Cubic MgMn4O8 from first principles

The starting structure is Materials Project mp-2218884.

PBE: plane-wave DFT (GPAW), gave the structure
MACE-MPA-0: machine-learned potential, relaxed for itself
SCAN: meta-GGA DFT (VASP), at the PBE geometry

Computing times, on virtual CPUs of a shared server
Method | k-points | One run
PBE (GPAW) | 6×6×6 | 2 min on 8 CPUs
SCAN (VASP) | 6×6×6 | not given
MACE-MPA-0 | n/a | 1.2 s on 1 CPU
One run is the wall time to compute the 13-atom cell from scratch, at fixed geometry with those k-points, plus any analysis of its bands, orbitals and charges, which differs between methods.

A machine-learned potential finds that this structure, once disturbed, distorts and gains at least 31 meV per atom. The density of states is a broadened average over interpolated bands, and can be 20% or more from the value at the Fermi level itself. PBE often misses the gap of magnetic compounds like this one. The formation energy's elemental references include antiferromagnetic fcc Mn. Bulk MgMn4O8 was computed with parallel spins. At its relaxed geometry under PBE, one antiparallel start ends about 65 meV per magnetic atom higher, and no other order was tried.

The crystal is cubic (F-43m). Its primitive cell in fractional coordinates:
a, b, c = 5.818, 5.818, 5.818 Å; α, β, γ = 60°, 60°, 60°
O 0.8602 0.4193 0.8602
O 0.8602 0.8602 0.8602
O 0.8602 0.8602 0.4193
O 0.4193 0.8602 0.8602
O 0.3881 0.3881 0.3881
O 0.3881 0.8357 0.3881
O 0.8357 0.3881 0.3881
O 0.3881 0.3881 0.8357
Mg 0.25 0.25 0.25
Mn 0.628 0.628 0.628
Mn 0.628 0.1159 0.628
Mn 0.1159 0.628 0.628
Mn 0.628 0.628 0.1159

Method | Formation energy (eV/atom) | Spin moment per atom (μB) | Volume per atom (Å³) | Density of states within 0.4 eV of E_F (states/eV per atom)
PBE | −1.794 | 0.77 | 10.71 | 0.36
MACE-MPA-0 | n/a | n/a | 11.68 | n/a
SCAN | n/a | 0.77 | n/a | 0.30

It has no band gap in PBE, and the states at the Fermi level are mainly Mn d.

At 0 K, MACE-MPA-0 finds it unstable, with imaginary vibration at the zone centre (down to 294i cm⁻¹).